YCr2AlO6 (R3)

YCr2AlO6 was modelled from ScCr2AlO6 (R3) by replacing Sc by Y.

Structure relaxed by HSE06 in our DFT code. Also run on that structure: PBEsol+U (VASP; U = 3 eV on Cr d). Relaxed separately: r2SCAN (our DFT code).

Computing times, on virtual CPUs of a shared AMD EPYC server
Method | k-points | One run
HSE06 (our DFT code) | 3×3×3 | 61 s on 1 CPU
r2SCAN (our DFT code) | 7×7×7 | 2.1 min on 1 CPU
PBEsol+U (VASP) | 7×7×7 | not given
r2SCAN+rVV10 (our DFT code) | 7×7×7 | 72 s on 1 CPU
TASK (VASP) | 7×7×7 | not given
HSEsol (our DFT code) | 3×3×3 | 51 s on 1 CPU
PBEsol+DMFT (w2dynamics) | 8×8×8 | not given
One run is the wall time to compute the 10-atom cell from scratch, at fixed geometry with those k-points, plus any analysis of its bands, orbitals and charges, which differs between methods. Semilocal runs correct the energies, forces and stresses of HSE06 (our DFT code) and HSEsol (our DFT code) for a coarse k-mesh, and a single run's time leaves them out. DMFT's k-points and times are for primitive cells, which can have fewer atoms, and one run covers its bands and all the iterations of its loop.

The HSE06 k-mesh is coarse, which can put its gap about 0.05 eV off. Bulk YCr2AlO6 was computed with parallel spins. At its relaxed geometry under PBEsol, the lower of two antiparallel starts ends within 15 meV per magnetic atom, so the true order is left open.

The crystal is trigonal (R3). Its primitive cell in extended XYZ format, in Å:
10
Lattice="-4.5371 -1.4789 2.5616 -4.5371 2.9579 0 -4.5371 -1.4789 -2.5616" pbc="T T T"
O -8.258 1.344 -0.517
O -8.258 -0.224 1.422
O -8.258 -1.119 -0.905
O -6.11 -1.485 0.919
O -6.11 -0.053 -1.745
O -6.11 1.538 0.827
Al -6.929 0 0
Y -13.433 0 0
Cr -9.669 0 0
Cr -2.76 0 0

Y has 6 O at 2.15 to 2.40 Å; Al has 6 O at 1.93 to 1.96 Å; Cr has 6 O at 1.95 to 2.03 Å.

At 0 K, PBEsol in our DFT code finds no imaginary vibration at the zone centre.

Property | Method and value
Band gap (eV) | HSE06 gives 4.22, r2SCAN gives 2.34, PBEsol+U gives 2.43
Formation energy (eV/atom) | HSE06 gives −2.821, r2SCAN gives −2.934
Spin moment per atom (μB) | HSE06 gives 0.60, r2SCAN gives 0.60, PBEsol+U gives 0.60
Volume per atom (Å³) | HSE06 gives 10.31, r2SCAN gives 10.37
Bulk modulus (GPa) | HSE06 gives 209, r2SCAN gives 206
Shear modulus (GPa) | HSE06 gives 103, r2SCAN gives 99

Dynamical mean-field theory (PBEsol+DMFT in w2dynamics; U = 5.7 eV and J = 0.7 eV on Cr d; a static U of 8 eV on O p) describes the paramagnet at 600 K. Such results depend on U and J, and a gap is typically 0.6 eV off. The paramagnet is an insulator, whose states are 80% Cr d just below the gap and 82% just above. It has a gap of about 2.7 eV and unscreened d moments of up to 2.9 μB.